Relaxed structures: LaYO3

Films of LaYO3 were cut with (0001) or (10-11) faces. Each has the bulk's composition, and bare surfaces. Indices refer to the conventional cell of the ordered crystal (R-3). On the hexagonal axes of the simpler crystal in which Y and La aren't told apart, (0001) is of the type {0001}. The in-plane lattice was held at the bulk's, and all atoms relaxed.

The (0001) surface of LaYO3 (R-3), 10.2 Å film, relaxed in HSE06 (VASP):
20
Lattice="5.9633 0 0 -2.9816 5.1644 0 0 0 22.2013" pbc="T T F"
La 2.982 1.721 6.547
O 4.05 0.006 7.338
O 0.962 1.654 7.338
O 3.933 3.505 7.338
Y 0 3.443 8.303
Y 0 0 8.69
O -0.755 1.862 9.766
O 1.747 3.58 9.766
O -0.992 4.887 9.766
La 2.982 1.721 10.543
La 0 3.443 11.658
O 3.973 0.277 12.435
O 1.235 1.585 12.435
O 3.736 3.302 12.435
Y 0 0 13.511
Y 2.982 1.721 13.898
O -0.951 1.66 14.863
O 2.02 3.511 14.863
O -1.069 5.158 14.863
La 0 3.443 15.654

The (0001) surface of LaYO3 (R-3), 10.2 Å film, relaxed in PBEsol (VASP):
20
Lattice="5.9496 0 0 -2.9748 5.1525 0 0 0 22.2013" pbc="T T F"
La 2.975 1.717 6.579
O 4.04 0.024 7.407
O 0.975 1.642 7.407
O 3.909 3.487 7.407
Y 0 3.435 8.346
Y 0 0 8.758
O -0.725 1.863 9.814
O 1.724 3.593 9.814
O -0.999 4.849 9.814
La 2.975 1.717 10.524
La 0 3.435 11.678
O 3.974 0.303 12.387
O 1.251 1.559 12.387
O 3.7 3.29 12.387
Y 0 0 13.443
Y 2.975 1.717 13.855
O -0.934 1.666 14.794
O 1.999 3.511 14.794
O -1.065 5.129 14.794
La 0 3.435 15.622

The (0001) surface of LaYO3 (R-3), 10.2 Å film, relaxed in r2SCAN (VASP):
20
Lattice="5.984 0 0 -2.992 5.1823 0 0 0 22.2013" pbc="T T F"
La 2.992 1.727 6.542
O 4.063 0.014 7.356
O 0.972 1.656 7.356
O 3.941 3.512 7.356
Y 0 3.455 8.313
Y 0 0 8.712
O -0.743 1.869 9.782
O 1.745 3.604 9.782
O -1.002 4.892 9.782
La 2.992 1.727 10.526
La 0 3.455 11.675
O 3.994 0.291 12.419
O 1.247 1.578 12.419
O 3.735 3.314 12.419
Y 0 0 13.489
Y 2.992 1.727 13.888
O -0.949 1.67 14.846
O 2.02 3.526 14.846
O -1.071 5.169 14.846
La 0 3.455 15.659

The (10-11) surface of LaYO3 (R-3), 9.8 Å film, relaxed in HSE06 (VASP):
20
Lattice="5.9633 0 0 -2.9816 5.4528 0 0 0 22.3257" pbc="T T F"
O 2.248 0.456 6.675
La 0.465 1.627 6.926
O 5.366 0.215 8.305
O -1.066 3.125 8.288
Y 0.207 4.95 8.306
O 1.466 2.914 8.568
Y 3.236 3.848 9.44
O 1.904 0.015 9.996
La -0.008 1.738 10.278
O 2.073 5.048 11.148
O 3.891 2.532 11.177
La 2.99 0.389 12.048
O 1.078 2.111 12.33
Y 2.727 3.732 12.886
O -1.466 4.665 13.758
O 3.579 1.912 14.021
Y -0.207 2.629 14.02
O 1.066 4.454 14.037
La 2.517 0.5 15.4
O 0.733 1.671 15.651

The (10-11) surface of LaYO3 (R-3), 9.8 Å film, relaxed in PBEsol (VASP):
20
Lattice="5.9496 0 0 -2.9748 5.3869 0 0 0 22.3257" pbc="T T F"
O 2.237 0.448 6.691
La 0.446 1.612 6.921
O 5.359 0.207 8.314
O -1.057 3.072 8.298
Y 0.207 4.905 8.327
O 1.464 2.863 8.561
Y 3.226 3.786 9.445
O 1.885 0.022 10.005
La -0.001 1.716 10.275
O 2.059 4.986 11.135
O 3.891 2.502 11.19
La 2.975 0.384 12.051
O 1.09 2.079 12.321
Y 2.724 3.702 12.881
O -1.464 4.624 13.765
O 3.565 1.894 14.012
Y -0.207 2.583 13.999
O 1.057 4.416 14.028
La 2.529 0.489 15.405
O 0.738 1.653 15.635

The (10-11) surface of LaYO3 (R-3), 9.8 Å film, relaxed in r2SCAN (VASP):
20
Lattice="5.984 0 0 -2.992 5.4448 0 0 0 22.3257" pbc="T T F"
O 2.263 0.468 6.661
La 0.459 1.629 6.898
O 5.392 0.211 8.29
O -1.07 3.118 8.263
Y 0.213 4.955 8.3
O 1.471 2.9 8.56
Y 3.248 3.832 9.431
O 1.907 0.017 9.994
La -0.001 1.735 10.272
O 2.073 5.037 11.14
O 3.911 2.531 11.186
La 2.993 0.388 12.054
O 1.085 2.106 12.331
Y 2.736 3.736 12.894
O -1.471 4.668 13.766
O 3.584 1.912 14.036
Y -0.213 2.614 14.026
O 1.07 4.45 14.062
La 2.533 0.494 15.428
O 0.729 1.656 15.665
